Computed properties of HgMg2O3 (Cm)

This crystal was built from HgZn2O3 (Cm; itself made from ZnO by substitution) by replacing Zn by Mg.

Method
We optimised the atoms and lattice with plane-wave PBE in VASP, keeping the symmetry. For comparison we relaxed it with the machine-learned potential SevenNet-l3i5.

Computing times, on virtual CPUs of a shared server
Method | k-points | One run
PBE (VASP) | 10×10×4 | 2.3 min on 4 CPUs
SevenNet-l3i5 | n/a | 1.2 s on 1 CPU
One run is the wall time to compute the 12-atom cell from scratch, at fixed geometry with those k-points, plus any analysis of its bands, orbitals and charges, which differs between methods.

A machine-learned potential finds that this structure, once disturbed, distorts and gains at least 47 meV per atom. Spin-orbit coupling is left out of the properties listed below, though the crystal holds Hg.

Structure
Monoclinic, Cm (No. 8), with a = 12.135 Å, b = 3.398 Å, c = 8.350 Å, β = 104.0°
O 2a (0.3967, 0, 0.964), 2a (0.6774, 0, 0.016), 2a (0.0658, 0, 0.259), 2a (0.3463, 0, 0.310), 2a (0.7402, 0, 0.548), 2a (0.0178, 0, 0.614)
Mg 2a (0.2686, 0, 0.072), 2a (0.5461, 0, 0.127), 2a (0.9367, 0, 0.378), 2a (0.2169, 0, 0.426)
Hg 2a (0.6426, 0, 0.742), 2a (0.9054, 0, 0.782)

Mg has 4 O at 1.97 to 2.05 Å; Hg has 4 O at 2.18 to 2.44 Å.

Properties
Property | Method and value
Band gap (eV) | PBE gives 0.60
Formation energy (eV/atom) | PBE gives −1.806
Volume per atom (Å³) | PBE gives 13.92, SevenNet-l3i5 gives 14.08
Harmonic-mean electron mass (m_e) | PBE gives 0.281

In PBE the gap is nearly direct; the valence edge is mainly O p. Local-orbital PBEsol in the program CP2K has no result, as it failed a test of convergence.

Stability
At 0 K, SevenNet-l3i5 finds a vibration that is very soft or unstable.